Relaxed structures: Hf2Pt3

Films of Hf2Pt3 with (001) faces were cut to different thicknesses. Each has the bulk's composition, and bare surfaces. The in-plane lattice was held at the bulk's, and all atoms relaxed.

Hf2Pt3 (I4/mmm), relaxed in r2SCAN:
{"group": "I4/mmm", "cell": {"a": 3.46, "c": 14.707}, "sites": [["Hf", "4e", 0, 0, 0.3892], ["Pt", "2a", 0, 0, 0], ["Pt", "4e", 0, 0, 0.1947]]}

Hf2Pt3 (I4/mmm), relaxed in r2SCAN+D3(BJ):
{"group": "I4/mmm", "cell": {"a": 3.444, "c": 14.644}, "sites": [["Hf", "4e", 0, 0, 0.3894], ["Pt", "2a", 0, 0, 0], ["Pt", "4e", 0, 0, 0.1949]]}

The (001) surface of Hf2Pt3 (I4/mmm), 7.3 Å film, relaxed in r2SCAN:
5
Lattice="3.4601 0 0 0 3.4601 0 0 0 18.6895" pbc="T T F"
Pt 1.73 1.73 6.402
Hf 0 0 7.668
Pt 1.73 1.73 9.345
Hf 0 0 11.022
Pt 1.73 1.73 12.288

The (001) surface of Hf2Pt3 (I4/mmm), 7.3 Å film, relaxed in PBEsol:
5
Lattice="3.4444 0 0 0 3.4444 0 0 0 18.6895" pbc="T T F"
Pt 1.722 1.722 6.431
Hf 0 0 7.681
Pt 1.722 1.722 9.345
Hf 0 0 11.009
Pt 1.722 1.722 12.259

The (001) surface of Hf2Pt3 (I4/mmm), 14.6 Å film, relaxed in r2SCAN:
10
Lattice="3.4601 0 0 0 3.4601 0 0 0 25.9689" pbc="T T F"
Pt 1.73 1.73 6.449
Hf 0 0 7.662
Pt 1.73 1.73 9.32
Hf 0 0 10.936
Pt 1.73 1.73 12.185
Pt 0 0 13.784
Hf 1.73 1.73 15.033
Pt 0 0 16.649
Hf 1.73 1.73 18.307
Pt 0 0 19.52

The (001) surface of Hf2Pt3 (I4/mmm), 14.6 Å film, relaxed in PBEsol:
10
Lattice="3.4444 0 0 0 3.4444 0 0 0 25.9689" pbc="T T F"
Pt 1.722 1.722 6.515
Hf 0 0 7.711
Pt 1.722 1.722 9.354
Hf 0 0 10.948
Pt 1.722 1.722 12.203
Pt 0 0 13.766
Hf 1.722 1.722 15.021
Pt 0 0 16.615
Hf 1.722 1.722 18.258
Pt 0 0 19.454

The (001) surface of Hf2Pt3 (I4/mmm), 21.8 Å film, relaxed in r2SCAN:
15
Lattice="3.4601 0 0 0 3.4601 0 0 0 33.2483" pbc="T T F"
Pt 1.73 1.73 6.403
Hf 0 0 7.618
Pt 1.73 1.73 9.282
Hf 0 0 10.897
Pt 1.73 1.73 12.14
Pt 0 0 13.755
Hf 1.73 1.73 14.981
Pt 0 0 16.624
Hf 1.73 1.73 18.267
Pt 0 0 19.493
Pt 1.73 1.73 21.108
Hf 0 0 22.351
Pt 1.73 1.73 23.966
Hf 0 0 25.63
Pt 1.73 1.73 26.845

The (001) surface of Hf2Pt3 (I4/mmm), 21.8 Å film, relaxed in PBEsol:
15
Lattice="3.4444 0 0 0 3.4444 0 0 0 33.2483" pbc="T T F"
Pt 1.722 1.722 6.507
Hf 0 0 7.702
Pt 1.722 1.722 9.351
Hf 0 0 10.941
Pt 1.722 1.722 12.192
Pt 0 0 13.772
Hf 1.722 1.722 15.003
Pt 0 0 16.624
Hf 1.722 1.722 18.246
Pt 0 0 19.476
Pt 1.722 1.722 21.057
Hf 0 0 22.307
Pt 1.722 1.722 23.898
Hf 0 0 25.546
Pt 1.722 1.722 26.742

The (001) surface of Hf2Pt3 (I4/mmm), 21.8 Å film, relaxed in r2SCAN+D3(BJ):
15
Lattice="3.444 0 0 0 3.444 0 0 0 33.2483" pbc="T T F"
Pt 1.722 1.722 6.413
Hf 0 0 7.641
Pt 1.722 1.722 9.308
Hf 0 0 10.915
Pt 1.722 1.722 12.161
Pt 0 0 13.763
Hf 1.722 1.722 14.992
Pt 0 0 16.624
Hf 1.722 1.722 18.256
Pt 0 0 19.485
Pt 1.722 1.722 21.087
Hf 0 0 22.333
Pt 1.722 1.722 23.94
Hf 0 0 25.607
Pt 1.722 1.722 26.835
